Relaxed structures: In5GaN5Sb

One point defect at a time was put into In5GaN5Sb: N vacancy (site 2 of 5); N vacancy (site 4 of 5). The perfect cell has 36 atoms. Its lattice was held, and the atoms relaxed.

In5GaN5Sb (P3m1), relaxed in r2SCAN (VASP):
{"group": "P3m1", "cell": {"a": 3.64, "c": 18.235}, "sites": [["Ga", "1b", "1/3", "2/3", 0.1251], ["In", "1b", "1/3", "2/3", 0.5195], ["In", "1b", "1/3", "2/3", 0.8273], ["In", "1c", "2/3", "1/3", 0.3656], ["In", "1c", "2/3", "1/3", 0.6731], ["In", "1c", "2/3", "1/3", 0.9822], ["N", "1b", "1/3", "2/3", 0.0201], ["N", "1b", "1/3", "2/3", 0.3982], ["N", "1b", "1/3", "2/3", 0.7079], ["N", "1c", "2/3", "1/3", 0.5529], ["N", "1c", "2/3", "1/3", 0.8637], ["Sb", "1c", "2/3", "1/3", 0.2043]]}

In5GaN5Sb (P3m1), relaxed in PBEsol (VASP):
{"group": "P3m1", "cell": {"a": 3.62, "c": 18.238}, "sites": [["Ga", "1c", "2/3", "1/3", 0.8759], ["In", "1b", "1/3", "2/3", 0.0186], ["In", "1b", "1/3", "2/3", 0.327], ["In", "1b", "1/3", "2/3", 0.6335], ["In", "1c", "2/3", "1/3", 0.1732], ["In", "1c", "2/3", "1/3", 0.4802], ["N", "1b", "1/3", "2/3", 0.1366], ["N", "1b", "1/3", "2/3", 0.4468], ["N", "1c", "2/3", "1/3", 0.2921], ["N", "1c", "2/3", "1/3", 0.6013], ["N", "1c", "2/3", "1/3", 0.9802], ["Sb", "1b", "1/3", "2/3", 0.7944]]}

A neutral N vacancy (site 2 of 5) in In5GaN5Sb (P3m1), 36-atom cell, relaxed in r2SCAN (VASP):
{"group": "P31m", "cell": {"a": 6.305, "c": 18.235}, "sites": [["Ga", "3c", 0, 0.3273, 0.877], ["In", "1a", 0, 0, 0.0325], ["In", "1a", 0, 0, 0.3272], ["In", "1a", 0, 0, 0.6317], ["In", "2b", "1/3", "2/3", 0.0183], ["In", "2b", "1/3", "2/3", 0.3242], ["In", "2b", "1/3", "2/3", 0.635], ["In", "3c", 0, 0.33, 0.1701], ["In", "3c", 0, 0.335, 0.4793], ["N", "1a", 0, 0, 0.4477], ["N", "2b", "1/3", "2/3", 0.1367], ["N", "2b", "1/3", "2/3", 0.4452], ["N", "3c", 0, 0.3288, 0.9813], ["N", "3c", 0, 0.3312, 0.2905], ["N", "3c", 0, 0.3345, 0.6011], ["Sb", "1a", 0, 0, 0.7935], ["Sb", "2b", "1/3", "2/3", 0.797]]}

A neutral N vacancy (site 2 of 5) in In5GaN5Sb (P3m1), 36-atom cell, relaxed in PBEsol (VASP):
{"group": "P31m", "cell": {"a": 6.271, "c": 18.238}, "sites": [["Ga", "3c", 0, 0.3267, 0.8784], ["In", "1a", 0, 0, 0.0336], ["In", "1a", 0, 0, 0.3273], ["In", "1a", 0, 0, 0.6305], ["In", "2b", "1/3", "2/3", 0.0192], ["In", "2b", "1/3", "2/3", 0.324], ["In", "2b", "1/3", "2/3", 0.6343], ["In", "3c", 0, 0.328, 0.1704], ["In", "3c", 0, 0.3352, 0.4789], ["N", "1a", 0, 0, 0.4475], ["N", "2b", "1/3", "2/3", 0.1372], ["N", "2b", "1/3", "2/3", 0.4446], ["N", "3c", 0, 0.3281, 0.9821], ["N", "3c", 0, 0.3309, 0.2903], ["N", "3c", 0, 0.3347, 0.6005], ["Sb", "1a", 0, 0, 0.7921], ["Sb", "2b", "1/3", "2/3", 0.7959]]}

A neutral N vacancy (site 4 of 5) in In5GaN5Sb (P3m1), 36-atom cell, relaxed in r2SCAN (VASP):
{"group": "P31m", "cell": {"a": 6.305, "c": 18.235}, "sites": [["Ga", "3c", 0, 0.3371, 0.8753], ["In", "1a", 0, 0, 0.0178], ["In", "1a", 0, 0, 0.3339], ["In", "1a", 0, 0, 0.6356], ["In", "2b", "1/3", "2/3", 0.0192], ["In", "2b", "1/3", "2/3", 0.3287], ["In", "2b", "1/3", "2/3", 0.6286], ["In", "3c", 0, 0.3216, 0.4772], ["In", "3c", 0, 0.3313, 0.1742], ["N", "1a", 0, 0, 0.1357], ["N", "2b", "1/3", "2/3", 0.1374], ["N", "2b", "1/3", "2/3", 0.4488], ["N", "3c", 0, 0.3301, 0.6], ["N", "3c", 0, 0.3307, 0.2933], ["N", "3c", 0, 0.3343, 0.9803], ["Sb", "1a", 0, 0, 0.7969], ["Sb", "2b", "1/3", "2/3", 0.7938]]}

A neutral N vacancy (site 4 of 5) in In5GaN5Sb (P3m1), 36-atom cell, relaxed in PBEsol (VASP):
{"group": "P31m", "cell": {"a": 6.271, "c": 18.238}, "sites": [["Ga", "3c", 0, 0.3379, 0.8762], ["In", "1a", 0, 0, 0.0184], ["In", "1a", 0, 0, 0.334], ["In", "1a", 0, 0, 0.635], ["In", "2b", "1/3", "2/3", 0.02], ["In", "2b", "1/3", "2/3", 0.3291], ["In", "2b", "1/3", "2/3", 0.6273], ["In", "3c", 0, 0.3195, 0.4769], ["In", "3c", 0, 0.3313, 0.1747], ["N", "1a", 0, 0, 0.136], ["N", "2b", "1/3", "2/3", 0.1378], ["N", "2b", "1/3", "2/3", 0.4489], ["N", "3c", 0, 0.3297, 0.5995], ["N", "3c", 0, 0.3307, 0.2935], ["N", "3c", 0, 0.3344, 0.9805], ["Sb", "1a", 0, 0, 0.7959], ["Sb", "2b", "1/3", "2/3", 0.7923]]}
